Relaxed structures: TiSi5C6

A uniaxial stress strained TiSi5C6 along [11-20]. Positive strain is tensile. Indices refer to the conventional cell of the ordered crystal (P3m1). The atoms and the rest of the lattice relaxed, so that the only stress is the imposed one.

TiSi5C6 (P3m1), -1% uniaxial strain along [11-20], relaxed in PBEsol (GPAW):
{"group": "Cm", "cell": {"a": 5.404, "b": 3.081, "c": 15.468, "beta": 90.12}, "sites": [["C", "2a", 0.0027, 0, 0.3767], ["C", "2a", 0.1631, 0.5, 0.0519], ["C", "2a", 0.1674, 0.5, 0.7027], ["C", "2a", 0.3333, 0, 0.214], ["C", "2a", 0.335, 0, 0.5401], ["C", "2a", 0.4992, 0.5, 0.8645], ["Si", "2a", 0.0025, 0, 0.4997], ["Si", "2a", 0.1653, 0.5, 0.1735], ["Si", "2a", 0.1667, 0.5, 0.826], ["Si", "2a", 0.3347, 0, 0.3367], ["Si", "2a", 0.335, 0, 0.6628], ["Ti", "2a", 0.495, 0.5, 0.9977]]}

TiSi5C6 (P3m1), -0.5% uniaxial strain along [11-20], relaxed in PBEsol (GPAW):
{"group": "Cm", "cell": {"a": 5.398, "b": 3.097, "c": 15.459, "beta": 90.05}, "sites": [["C", "2a", 0.0014, 0, 0.3766], ["C", "2a", 0.165, 0.5, 0.0517], ["C", "2a", 0.167, 0.5, 0.7027], ["C", "2a", 0.3334, 0, 0.2139], ["C", "2a", 0.3342, 0, 0.5401], ["C", "2a", 0.4994, 0.5, 0.8645], ["Si", "2a", 0.0013, 0, 0.4997], ["Si", "2a", 0.1661, 0.5, 0.1734], ["Si", "2a", 0.1665, 0.5, 0.8261], ["Si", "2a", 0.3341, 0, 0.3367], ["Si", "2a", 0.3341, 0, 0.6629], ["Ti", "2a", 0.4976, 0.5, 0.9977]]}

TiSi5C6 (P3m1), +0.5% uniaxial strain along [11-20], relaxed in PBEsol (GPAW):
{"group": "Cm", "cell": {"a": 5.384, "b": 3.128, "c": 15.44, "beta": 90.06}, "sites": [["C", "2a", 0.0014, 0, 0.3765], ["C", "2a", 0.1666, 0.5, 0.2138], ["C", "2a", 0.1676, 0.5, 0.54], ["C", "2a", 0.3314, 0, 0.0514], ["C", "2a", 0.3338, 0, 0.7028], ["C", "2a", 0.4996, 0.5, 0.8645], ["Si", "2a", 0.0013, 0, 0.4998], ["Si", "2a", 0.1674, 0.5, 0.3367], ["Si", "2a", 0.1675, 0.5, 0.663], ["Si", "2a", 0.3326, 0, 0.1734], ["Si", "2a", 0.3334, 0, 0.8263], ["Ti", "2a", 0.4974, 0.5, 0.9979]]}

TiSi5C6 (P3m1), +1% uniaxial strain along [11-20], relaxed in PBEsol (GPAW):
{"group": "Cm", "cell": {"a": 5.378, "b": 3.144, "c": 15.43, "beta": 90.11}, "sites": [["C", "2a", 0.0028, 0, 0.3765], ["C", "2a", 0.1667, 0.5, 0.2137], ["C", "2a", 0.1684, 0.5, 0.54], ["C", "2a", 0.3298, 0, 0.0513], ["C", "2a", 0.3341, 0, 0.7028], ["C", "2a", 0.499, 0.5, 0.8646], ["Si", "2a", 0.0026, 0, 0.4998], ["Si", "2a", 0.1682, 0.5, 0.3367], ["Si", "2a", 0.1682, 0.5, 0.6631], ["Si", "2a", 0.3321, 0, 0.1733], ["Si", "2a", 0.3331, 0, 0.8264], ["Ti", "2a", 0.495, 0.5, 0.998]]}

TiSi5C6 (P3m1), +1% uniaxial strain along [11-20], other dimensions held, relaxed in PBEsol (GPAW):
{"group": "Cm", "cell": {"a": 5.391, "b": 3.144, "c": 15.449, "beta": 90.0}, "sites": [["C", "2a", 0.0024, 0, 0.6236], ["C", "2a", 0.1674, 0.5, 0.7863], ["C", "2a", 0.1677, 0.5, 0.46], ["C", "2a", 0.3317, 0, 0.9487], ["C", "2a", 0.3331, 0, 0.2972], ["C", "2a", 0.498, 0.5, 0.1354], ["Si", "2a", 0.0018, 0, 0.5002], ["Si", "2a", 0.1672, 0.5, 0.3369], ["Si", "2a", 0.1682, 0.5, 0.6633], ["Si", "2a", 0.3322, 0, 0.1736], ["Si", "2a", 0.3332, 0, 0.8267], ["Ti", "2a", 0.4972, 0.5, 0.002]]}
